Relaxed structures: Sb4SeTe5

Sheets with different numbers of (001) layers were taken from layered Sb4SeTe5, stacked as in the bulk. Indices refer to the conventional cell of the ordered crystal (P2/m). On the hexagonal axes of the simpler crystal in which Se and Te aren't told apart, (001) is of the type {0001}. Each sheet stands free in vacuum, and its atoms and in-plane lattice relaxed.

A sheet of Sb4SeTe5 (P2/m), 1 layer, relaxed in r2SCAN+D3(BJ) (VASP):
10
Lattice="7.3019 0 0 0 4.2198 0 0 0 20.3754" pbc="T T F"
Te 6.083 2.11 6.495
Te 2.403 0 6.649
Sb 4.904 0 8.24
Sb 1.143 2.11 8.347
Se 0 0 10.188
Te 3.651 2.11 10.188
Sb 6.158 2.11 12.029
Sb 2.398 0 12.136
Te 4.899 0 13.726
Te 1.219 2.11 13.88

A sheet of Sb4SeTe5 (P2/m), 2 layers, relaxed in r2SCAN+D3(BJ) (VASP):
20
Lattice="7.312 0 0 0 4.2266 0 0 0 30.3272" pbc="T T F"
Te 6.106 2.113 6.328
Te 2.425 0 6.478
Sb 4.932 0 8.069
Sb 1.166 2.113 8.166
Se 0.013 0 10.007
Te 3.669 2.113 10.013
Sb 6.186 2.113 11.832
Sb 2.423 0 11.957
Te 4.929 0 13.542
Te 1.23 2.113 13.7
Te 3.697 2.113 16.627
Te 7.309 0 16.786
Sb 2.503 0 18.37
Sb 6.052 2.113 18.495
Se 4.913 0 20.32
Te 1.257 2.113 20.314
Sb 3.76 2.113 22.161
Sb 7.306 0 22.258
Te 2.501 0 23.849
Te 6.132 2.113 23.999

A sheet of Sb4SeTe5 (P2/m), 3 layers, relaxed in r2SCAN+D3(BJ) (VASP):
30
Lattice="7.3139 0 0 0 4.23 0 0 0 40.2791" pbc="T T F"
Te 6.123 2.115 6.173
Te 2.44 0 6.324
Sb 4.949 0 7.913
Sb 1.183 2.115 8.011
Se 0.03 0 9.852
Te 3.686 2.115 9.857
Sb 6.206 2.115 11.675
Sb 2.442 0 11.799
Te 4.949 0 13.384
Te 1.248 2.115 13.541
Te 3.711 2.115 16.456
Te 0.014 0 16.612
Sb 2.525 0 18.198
Sb 6.074 2.115 18.312
Se 4.927 0 20.14
Te 1.27 2.115 20.14
Sb 3.781 2.115 21.967
Sb 0.016 0 22.082
Te 2.526 0 23.668
Te 6.143 2.115 23.823
Te 1.293 2.115 26.738
Te 4.906 0 26.895
Sb 0.099 0 28.48
Sb 3.649 2.115 28.604
Se 2.511 0 30.427
Te 6.168 2.115 30.422
Sb 1.358 2.115 32.268
Sb 4.906 0 32.367
Te 0.101 0 33.955
Te 3.732 2.115 34.106

A sheet of Sb4SeTe5 (P2/m), 3 layers, relaxed in PBE+D3(BJ) (VASP):
30
Lattice="7.2904 0 0 0 4.218 0 0 0 40.2791" pbc="T T F"
Te 6.083 2.109 6.503
Te 2.412 0 6.657
Sb 4.919 0 8.263
Sb 1.153 2.109 8.353
Se 0.007 0 10.187
Te 3.651 2.109 10.193
Sb 6.163 2.109 11.998
Sb 2.402 0 12.118
Te 4.91 0 13.724
Te 1.218 2.109 13.885
Te 3.702 2.109 16.442
Te 0.015 0 16.602
Sb 2.525 0 18.209
Sb 6.052 2.109 18.319
Se 4.912 0 20.14
Te 1.266 2.109 20.14
Sb 3.771 2.109 21.96
Sb 0.007 0 22.07
Te 2.518 0 23.677
Te 6.121 2.109 23.837
Te 1.315 2.109 26.394
Te 4.914 0 26.555
Sb 0.13 0 28.162
Sb 3.66 2.109 28.281
Se 2.526 0 30.092
Te 6.172 2.109 30.086
Sb 1.38 2.109 31.927
Sb 4.904 0 32.017
Te 0.121 0 33.622
Te 3.74 2.109 33.776
